Computed properties of Hf4ZrC4N (R3m)

The starting structure is that of HfC (Fm-3m), with 1/5 of the C replaced by N and 1/5 of the Hf replaced by Zr in one ordered arrangement.

The geometry is from PBE (VASP, 520 eV cutoff) under symmetry constraints. Values from the machine-learned potential MACE-MPA-0 follow a separate relaxation.

Computing times, on virtual CPUs of a shared server
Method | k-points | One run
PBE (VASP) | 11×11×11 | 2.1 min on 6 CPUs
LAK (VASP) | 11×11×11 | 3.1 min on 16 CPUs
MACE-MPA-0 | n/a | under 1 s on 1 CPU
One run is the wall time to compute the 10-atom cell from scratch, at fixed geometry with those k-points, plus any analysis of its bands, orbitals and charges, which differs between methods.

The density of states is a broadened average over interpolated bands, and can be 20% or more from the value at the Fermi level itself. The formation energy's elemental references include diamond-cubic C.

{"space_group": "R3m (No. 160, hexagonal axes)", "abc_angstrom": [3.284, 3.284, 40.132], "angles": [90, 90, 120], "sites": [["C", "3a", 0, 0, 0.2988], ["C", "3a", 0, 0, 0.5006], ["C", "3a", 0, 0, 0.1], ["C", "3a", 0, 0, 0.6996], ["N", "3a", 0, 0, 0.9009], ["Zr", "3a", 0, 0, 0.1992], ["Hf", "3a", 0, 0, 0.0006], ["Hf", "3a", 0, 0, 0.601], ["Hf", "3a", 0, 0, 0.7993], ["Hf", "3a", 0, 0, 0.4]]}

At 0 K, MACE-MPA-0 finds no imaginary vibration in a supercell of 40 atoms.

Formation energy (eV/atom): PBE gives −1.186, MACE-MPA-0 gives −1.195
Volume per atom (Å³): PBE gives 12.49, MACE-MPA-0 gives 12.48
Bulk modulus (GPa): MACE-MPA-0 gives 280
Density of states at E_F (states/eV per atom): PBE gives 0.16

It has no band gap in PBE, and the states at the Fermi level are mainly Hf d and C p.